Relaxed structures: WMoS3Te

One point defect at a time was put into WMoS3Te: S vacancy (site 6 of 6); W-on-Mo antisite (site 2 of 2); Te vacancy (site 1 of 2). The perfect cell has 48 atoms. Its lattice was held, and the atoms relaxed.

WMoS3Te (P3m1), relaxed in PBE+D3(BJ) (VASP):
{"group": "P3m1", "cell": {"a": 3.236, "c": 24.912}, "sites": [["Mo", "1a", 0, 0, 0.1271], ["Mo", "1c", "2/3", "1/3", 0.3667], ["S", "1a", 0, 0, 0.305], ["S", "1a", 0, 0, 0.4283], ["S", "1a", 0, 0, 0.9505], ["S", "1c", "2/3", "1/3", 0.0654], ["S", "1c", "2/3", "1/3", 0.1887], ["S", "1c", "2/3", "1/3", 0.6894], ["Te", "1a", 0, 0, 0.8109], ["Te", "1c", "2/3", "1/3", 0.5496], ["W", "1a", 0, 0, 0.6284], ["W", "1c", "2/3", "1/3", 0.8898]]}

A neutral S vacancy (site 6 of 6) in WMoS3Te (P3m1), 48-atom cell, spin-polarized, relaxed in PBE+D3(BJ) (VASP):
{"group": "P3m1", "cell": {"a": 6.472, "c": 24.912}, "sites": [["Mo", "1a", 0, 0, 0.8728], ["Mo", "1c", "2/3", "1/3", 0.6329], ["Mo", "3d", 0, 0.5, 0.8728], ["Mo", "3d", 0.1656, 0.3312, 0.6328], ["S", "1a", 0, 0, 0.0498], ["S", "1a", 0, 0, 0.6928], ["S", "1c", "2/3", "1/3", 0.3111], ["S", "1c", "2/3", "1/3", 0.8111], ["S", "1c", "2/3", "1/3", 0.9344], ["S", "3d", 0, 0.5, 0.0498], ["S", "3d", 0.0058, 0.5029, 0.6943], ["S", "3d", 0.1666, 0.3331, 0.8111], ["S", "3d", 0.1667, 0.3334, 0.9345], ["S", "3d", 0.1669, 0.3338, 0.311], ["S", "3d", 0.5011, 0.0022, 0.5715], ["Te", "1a", 0, 0, 0.1894], ["Te", "1c", "2/3", "1/3", 0.4508], ["Te", "3d", 0.1662, 0.3324, 0.4508], ["Te", "3d", 0.5, 0, 0.1893], ["W", "1a", 0, 0, 0.3717], ["W", "1c", "2/3", "1/3", 0.1104], ["W", "3d", 0.0001, 0.5, 0.372], ["W", "3d", 0.1667, 0.3333, 0.1104]]}

A neutral W-on-Mo antisite (site 2 of 2) in WMoS3Te (P3m1), 48-atom cell, relaxed in PBE+D3(BJ) (VASP):
{"group": "P3m1", "cell": {"a": 6.472, "c": 24.912}, "sites": [["Mo", "1c", "2/3", "1/3", 0.6332], ["Mo", "3d", 0.1667, 0.3333, 0.6332], ["Mo", "3d", 0.5006, 0.0011, 0.8728], ["S", "1a", 0, 0, 0.0495], ["S", "1a", 0, 0, 0.5716], ["S", "1a", 0, 0, 0.6949], ["S", "1c", "2/3", "1/3", 0.3107], ["S", "1c", "2/3", "1/3", 0.8111], ["S", "1c", "2/3", "1/3", 0.9347], ["S", "3d", 0, 0.5, 0.5716], ["S", "3d", 0.1664, 0.3328, 0.8112], ["S", "3d", 0.1665, 0.3329, 0.9347], ["S", "3d", 0.1667, 0.3333, 0.3107], ["S", "3d", 0.5, 0, 0.6949], ["S", "3d", 0.5, 0.0001, 0.0495], ["Te", "1a", 0, 0, 0.1891], ["Te", "1c", "2/3", "1/3", 0.4504], ["Te", "3d", 0, 0.5, 0.1891], ["Te", "3d", 0.1667, 0.3333, 0.4504], ["W", "1a", 0, 0, 0.3716], ["W", "1a", 0, 0, 0.8729], ["W", "1c", "2/3", "1/3", 0.1103], ["W", "3d", 0, 0.5, 0.3716], ["W", "3d", 0.1667, 0.3334, 0.1103]]}
